Crystal record: Ca6Zn5Sn (Immm)

The starting structure is a calculated one from the Alexandria database (agm006088427).

How was it computed?
The geometry is from r2SCAN (our DFT code, 500 eV cutoff) under symmetry constraints. Single-point runs followed with the hybrid HSE06 (our DFT code). Values from PBEsol (our DFT code) and the machine-learned potential PET-OMat-S follow a separate relaxation.

Computing times, on virtual CPUs of a shared AMD EPYC server
Method | k-points | One run
r2SCAN (our DFT code) | 7×7×7 | 2 min on 1 CPU
r2SCAN (VASP) | 7×7×7 | not given
PBEsol (our DFT code) | 7×7×7 | 89 s on 1 CPU
r2SCAN+D3(BJ) (our DFT code) | 7×7×7 | 64 s on 2 CPUs
OFR2 (VASP) | 7×7×7 | not given
HSE06 (our DFT code) | 7×7×7 | 59 s on 16 CPUs
PET-OMat-S | n/a | under 1 s on 1 CPU
One run is the wall time to compute the 12-atom cell from scratch, at fixed geometry with those k-points, plus any analysis of its bands, orbitals and charges, which differs between methods.

HSE06 tends to make a metal's bands too wide and its moments too large, so a GGA is often nearer to measurement. The density of states is a broadened average over interpolated bands, and can be 20% or more from the value at the Fermi level itself.

Where are the atoms?
The crystal is orthorhombic (Immm). Its primitive cell in POSCAR format:
Ca6Zn5Sn
1.0
5.1903 0 0
0 7.4206 0
2.5952 -3.7103 7.8103
Ca Zn Sn
6 5 1
Direct
0 0.2422 0
0 0.7578 0
0.6689 0.5848 0.6621
0.3311 0.4152 0.3379
0.6689 0.0773 0.6621
0.3311 0.9227 0.3379
0.5 0 0
0.8345 0.1655 0.331
0.1655 0.8345 0.669
0.1672 0.3328 0.6656
0.8328 0.6672 0.3344
0.5 0.5 0

What does the calculation predict?
Formation energy (eV/atom): r2SCAN gives −0.328, PBEsol gives −0.306, PET-OMat-S gives −0.329
Volume per atom (Å³): r2SCAN gives 25.07, PBEsol gives 24.22, PET-OMat-S gives 25.68
Bulk modulus (GPa): PBEsol gives 38, PET-OMat-S gives 32
Density of states within 0.4 eV of E_F (states/eV per atom): r2SCAN gives 0.53, HSE06 gives 0.46, PBEsol gives 0.57
Shear modulus (GPa): PBEsol gives 24, PET-OMat-S gives 22
Debye temperature from elasticity (K): PBEsol gives 280, PET-OMat-S gives 272

It has no band gap in r2SCAN. It has none in HSE06 either.

What is known of its stability?
At 0 K, PBEsol finds no imaginary vibration at the zone centre.